Relaxed structures: YTiSi

The amount of V in YTiSi was varied, by putting it in place of one Ti atom in cells of 24 and 12 atoms. In each cell the atoms and the lattice relaxed.

YTiSi (P4/nmm), relaxed in PBEsol (VASP):
{"group": "P4/nmm", "origin": 2, "cell": {"a": 3.994, "c": 7.505}, "sites": [["Si", "2c", 0.25, 0.25, 0.7628], ["Ti", "2a", 0.25, 0.75, 0], ["Y", "2c", 0.25, 0.25, 0.3445]]}

YTiSi (P4/nmm), relaxed in LAK (VASP):
{"group": "P4/nmm", "origin": 2, "cell": {"a": 4.073, "c": 7.58}, "sites": [["Si", "2c", 0.25, 0.25, 0.7641], ["Ti", "2a", 0.25, 0.75, 0], ["Y", "2c", 0.25, 0.25, 0.3453]]}

YTiSi (P4/nmm), relaxed in rev-vdW-DF2 (CP2K):
{"group": "P4/nmm", "origin": 2, "cell": {"a": 4.023, "c": 7.555}, "sites": [["Si", "2c", 0.25, 0.25, 0.7614], ["Ti", "2a", 0.25, 0.75, 0], ["Y", "2c", 0.25, 0.25, 0.345]]}

V substituting for Ti in YTiSi (P4/nmm), 12.5% V, spin-polarized, relaxed in PBEsol (VASP):
{"group": "I-4m2", "cell": {"a": 7.953, "c": 15.002}, "sites": [["Si", "8i", 0, 0.2459, 0.8817], ["Si", "8i", 0, 0.2503, 0.3828], ["Ti", "2b", 0, 0, 0.5], ["Ti", "4f", 0, 0.5, 0.501], ["Ti", "8g", 0.245, 0.245, 0], ["V", "2a", 0, 0, 0], ["Y", "8i", 0, 0.2496, 0.6719], ["Y", "8i", 0, 0.2502, 0.1723]]}

V substituting for Ti in YTiSi (P4/nmm), 25% V, relaxed in PBEsol (VASP):
{"group": "I-42m", "cell": {"a": 5.599, "c": 14.983}, "sites": [["Si", "8i", 0.2458, 0.2458, 0.883], ["Ti", "2b", 0, 0, 0.5], ["Ti", "4c", 0, 0.5, 0], ["V", "2a", 0, 0, 0], ["Y", "8i", 0.2495, 0.2495, 0.6719]]}

V substituting for Ti in YTiSi (P4/nmm), 25% V, relaxed in LAK (VASP):
{"group": "I-42m", "cell": {"a": 5.715, "c": 15.158}, "sites": [["Si", "8i", 0.247, 0.247, 0.8835], ["Ti", "2b", 0, 0, 0.5], ["Ti", "4c", 0, 0.5, 0], ["V", "2a", 0, 0, 0], ["Y", "8i", 0.2496, 0.2496, 0.1716]]}

V substituting for Ti in YTiSi (P4/nmm), 25% V, relaxed in rev-vdW-DF2 (CP2K):
{"group": "I-42m", "cell": {"a": 5.641, "c": 15.08}, "sites": [["Si", "8i", 0.2463, 0.2463, 0.8823], ["Ti", "2b", 0, 0, 0.5], ["Ti", "4c", 0, 0.5, 0], ["V", "2a", 0, 0, 0], ["Y", "8i", 0.2499, 0.2499, 0.6721]]}
